Computed properties of Ti6TeS (Pm)

Ti6TeS was built from Ti3S (Cmcm) by making a 1 + 1 superlattice of S and Te (001) planes, then rearranging the Te and S atoms into a pattern of space group Pm.

Method
r2SCAN: meta-GGA DFT (our DFT code), gave the structure
HSE06: hybrid DFT (our DFT code), at the r2SCAN geometry
PBEsol: plane-wave DFT (our DFT code), relaxed for itself

Computing times, on virtual CPUs of a shared AMD EPYC server
Method | k-points | One run
r2SCAN (our DFT code) | 4×4×4 | 3.3 min on 2 CPUs
r2SCAN (VASP) | 4×4×4 | not given
PBEsol (our DFT code) | 4×4×4 | 2.3 min on 2 CPUs
MS1 (VASP) | 4×4×4 | not given
r2SCAN+rVV10 (our DFT code) | 4×4×4 | 1.8 min on 2 CPUs
HSE06 (our DFT code) | 4×4×4 | 5 min on 8 CPUs
HISS+SOC (our DFT code) | 4×4×4 | 25 min on 16 CPUs
One run is the wall time to compute the 24-atom cell from scratch, at fixed geometry with those k-points, plus any analysis of its bands, orbitals and charges, which differs between methods.

The formation energy's elemental references include the S8 molecule. HSE06 tends to make a metal's bands too wide and its moments too large, so a GGA is often nearer to measurement. The density of states is a broadened average over interpolated bands, and can be 20% or more from the value at the Fermi level itself.

Properties
Formation energy (eV/atom): r2SCAN gives −0.622, PBEsol gives −0.633
Volume per atom (Å³): r2SCAN gives 16.77, PBEsol gives 16.27
Density of states within 0.4 eV of E_F (states/eV per atom): r2SCAN gives 0.81, HSE06 gives 0.52, PBEsol gives 0.89

It has no band gap in r2SCAN, and the states at the Fermi level are mainly Ti d. It has none in HSE06 or HISS+SOC either.

Stability
At 0 K, PBEsol finds no imaginary vibration at the zone centre.

Structure
The crystal is monoclinic, Pm (No. 6), with a = 7.079 Å, b = 8.052 Å, c = 7.080 Å, β = 94.2°. Its sites are Te 1a (0.432, 0, 0.097), 1a (0.761, 0, 0.767), 1b (0.233, 1/2, 0.231); S 1a (0.095, 0, 0.438), 1b (0.564, 1/2, 0.892), 1b (0.901, 1/2, 0.560); Ti 1a (0.046, 0, 0.073), 1a (0.368, 0, 0.705), 1a (0.730, 0, 0.383), 1b (0.625, 1/2, 0.277), 1b (0.934, 1/2, 0.927), 1b (0.281, 1/2, 0.622), 2c (0.351, 0.201, 0.381), 2c (0.701, 0.230, 0.034), 2c (0.034, 0.215, 0.685), 2c (0.309, 0.297, 0.948), 2c (0.640, 0.310, 0.635), 2c (0.961, 0.285, 0.311).